Trigonal Y8GaSe4S3 from first principles

The starting structure is a calculated one from the Alexandria database (agm004717621).

How was it computed?
Structure relaxed by r2SCAN in our DFT code. Relaxed separately: PBEsol (our DFT code), the machine-learned potential PET-OMAD-S and the hybrid HSE06 (our DFT code).

Computing times, on virtual CPUs of a shared AMD EPYC server
Method | k-points | One run
r2SCAN (our DFT code) | 5×5×5 | 84 s on 1 CPU
r2SCAN (VASP) | 5×5×5 | not given
PBEsol (our DFT code) | 5×5×5 | 51 s on 1 CPU
TM (VASP) | 5×5×5 | not given
r2SCAN+D3(BJ) (our DFT code) | 5×5×5 | 52 s on 1 CPU
HSE06 (our DFT code) | 5×5×5 | 47 s on 12 CPUs
HISS (our DFT code) | 5×5×5 | 44 s on 12 CPUs
PET-OMAD-S | n/a | under 1 s on 1 CPU
One run is the wall time to compute the 16-atom cell from scratch, at fixed geometry with those k-points, plus any analysis of its bands, orbitals and charges, which differs between methods.

The formation energy's elemental references include the S8 molecule. HSE06 tends to make a metal's bands too wide and its moments too large, so a GGA is often nearer to measurement. The density of states is a broadened average over interpolated bands, and can be 20% or more from the value at the Fermi level itself.

Where are the atoms?
The crystal is trigonal (R-3m). Its primitive cell in extended XYZ format, in Å:
16
Lattice="4.011 2.3158 6.6635 -4.011 2.3158 6.6635 0 -4.6316 6.6635" pbc="T T T"
S 0 2.316 6.663
S -2.006 -1.158 6.663
S 2.006 -1.158 6.663
Ga 0 0 0
Se 0 0 9.995
Se 0 -2.316 3.332
Se 2.006 1.158 3.332
Se -2.006 1.158 3.332
Y 0 0 5.149
Y 0 0 14.841
Y -2.013 1.162 8.211
Y 2.013 -1.162 11.779
Y 0 -2.324 8.211
Y 0 2.324 11.779
Y 2.013 1.162 8.211
Y -2.013 -1.162 11.779

What is known of its stability?
At 0 K, PBEsol finds no imaginary vibration at the zone centre.

What does the calculation predict?
Property | r2SCAN | PBEsol | PET-OMAD-S | HSE06
Formation energy (eV/atom) | −2.013 | −1.842 | −1.848 | −1.948
Bulk modulus (GPa) | n/a | 86 | 85 | 81
Density of states within 0.4 eV of E_F (states/eV per atom) | 0.34 | 0.36 | n/a | 0.29
Shear modulus (GPa) | n/a | 50 | 39 | 52